Relaxed structures: Nb2IrRh

The amount of Ni in Nb2IrRh was varied, by putting it in place of one Rh atom in cells of 32 and 16 atoms. In each cell the atoms and the lattice relaxed.

Nb2IrRh (P4/mmm), relaxed in r2SCAN-L (VASP):
{"group": "P4/mmm", "cell": {"a": 4.058, "c": 3.874}, "sites": [["Ir", "1c", 0.5, 0.5, 0], ["Nb", "2e", 0, 0.5, 0.5], ["Rh", "1a", 0, 0, 0]]}

Nb2IrRh (P4/mmm), relaxed in r2SCAN+SOC (our DFT code):
{"group": "P4/mmm", "cell": {"a": 4.039, "c": 3.859}, "sites": [["Ir", "1c", 0.5, 0.5, 0], ["Nb", "2e", 0, 0.5, 0.5], ["Rh", "1a", 0, 0, 0]]}

Ni substituting for Rh in Nb2IrRh (P4/mmm), 12.5% Ni, relaxed in r2SCAN (our DFT code):
{"group": "I4/mmm", "cell": {"a": 8.053, "c": 15.44}, "sites": [["Ir", "8f", 0.25, 0.25, 0.25], ["Ir", "8h", 0.2475, 0.2475, 0], ["Nb", "16n", 0, 0.2477, 0.1243], ["Nb", "16n", 0, 0.2514, 0.3747], ["Ni", "2a", 0, 0, 0], ["Rh", "2b", 0, 0, 0.5], ["Rh", "4c", 0, 0.5, 0], ["Rh", "4d", 0, 0.5, 0.25], ["Rh", "4e", 0, 0, 0.251]]}

Ni substituting for Rh in Nb2IrRh (P4/mmm), 12.5% Ni, relaxed in PBEsol (our DFT code):
{"group": "I4/mmm", "cell": {"a": 7.999, "c": 15.366}, "sites": [["Ir", "8f", 0.25, 0.25, 0.25], ["Ir", "8h", 0.2477, 0.2477, 0], ["Nb", "16n", 0, 0.248, 0.1243], ["Nb", "16n", 0, 0.2512, 0.3748], ["Ni", "2a", 0, 0, 0], ["Rh", "2b", 0, 0, 0.5], ["Rh", "4c", 0, 0.5, 0], ["Rh", "4d", 0, 0.5, 0.25], ["Rh", "4e", 0, 0, 0.2508]]}

Ni substituting for Rh in Nb2IrRh (P4/mmm), 12.5% Ni, relaxed in r2SCAN+SOC (our DFT code):
{"group": "I4/mmm", "cell": {"a": 8.049, "c": 15.456}, "sites": [["Ir", "8f", 0.25, 0.25, 0.25], ["Ir", "8h", 0.2475, 0.2475, 0], ["Nb", "16n", 0, 0.2477, 0.1243], ["Nb", "16n", 0, 0.2514, 0.3748], ["Ni", "2a", 0, 0, 0], ["Rh", "2b", 0, 0, 0.5], ["Rh", "4c", 0, 0.5, 0], ["Rh", "4d", 0, 0.5, 0.25], ["Rh", "4e", 0, 0, 0.2509]]}

Ni substituting for Rh in Nb2IrRh (P4/mmm), 12.5% Ni, relaxed in HSE06 (our DFT code):
{"group": "I4/mmm", "cell": {"a": 8.009, "c": 15.396}, "sites": [["Ir", "8f", 0.25, 0.25, 0.25], ["Ir", "8h", 0.2473, 0.2473, 0], ["Nb", "16n", 0, 0.2485, 0.1244], ["Nb", "16n", 0, 0.2509, 0.3747], ["Ni", "2a", 0, 0, 0], ["Rh", "2b", 0, 0, 0.5], ["Rh", "4c", 0, 0.5, 0], ["Rh", "4d", 0, 0.5, 0.25], ["Rh", "4e", 0, 0, 0.2502]]}

Ni substituting for Rh in Nb2IrRh (P4/mmm), 25% Ni, relaxed in r2SCAN (our DFT code):
{"group": "I4/mmm", "cell": {"a": 8.029, "c": 7.719}, "sites": [["Ir", "8h", 0.2475, 0.2475, 0], ["Nb", "16n", 0, 0.2491, 0.2479], ["Ni", "2a", 0, 0, 0], ["Rh", "2b", 0, 0, 0.5], ["Rh", "4c", 0, 0.5, 0]]}

Ni substituting for Rh in Nb2IrRh (P4/mmm), 25% Ni, relaxed in PBEsol (our DFT code):
{"group": "I4/mmm", "cell": {"a": 7.973, "c": 7.686}, "sites": [["Ir", "8h", 0.2478, 0.2478, 0], ["Nb", "16n", 0, 0.2492, 0.2479], ["Ni", "2a", 0, 0, 0], ["Rh", "2b", 0, 0, 0.5], ["Rh", "4c", 0, 0.5, 0]]}

Ni substituting for Rh in Nb2IrRh (P4/mmm), 25% Ni, relaxed in r2SCAN-L (VASP):
{"group": "I4/mmm", "cell": {"a": 8.065, "c": 7.753}, "sites": [["Ir", "8h", 0.2476, 0.2476, 0], ["Nb", "16n", 0, 0.249, 0.2478], ["Ni", "2a", 0, 0, 0], ["Rh", "2b", 0, 0, 0.5], ["Rh", "4c", 0, 0.5, 0]]}

Ni substituting for Rh in Nb2IrRh (P4/mmm), 25% Ni, relaxed in r2SCAN+SOC (our DFT code):
{"group": "I4/mmm", "cell": {"a": 8.024, "c": 7.73}, "sites": [["Ir", "8h", 0.2475, 0.2475, 0], ["Nb", "16n", 0, 0.2491, 0.248], ["Ni", "2a", 0, 0, 0], ["Rh", "2b", 0, 0, 0.5], ["Rh", "4c", 0, 0.5, 0]]}

Ni substituting for Rh in Nb2IrRh (P4/mmm), 25% Ni, relaxed in HSE06 (our DFT code):
{"group": "I4/mmm", "cell": {"a": 7.988, "c": 7.693}, "sites": [["Ir", "8h", 0.2474, 0.2474, 0], ["Nb", "16n", 0, 0.2495, 0.2483], ["Ni", "2a", 0, 0, 0], ["Rh", "2b", 0, 0, 0.5], ["Rh", "4c", 0, 0.5, 0]]}
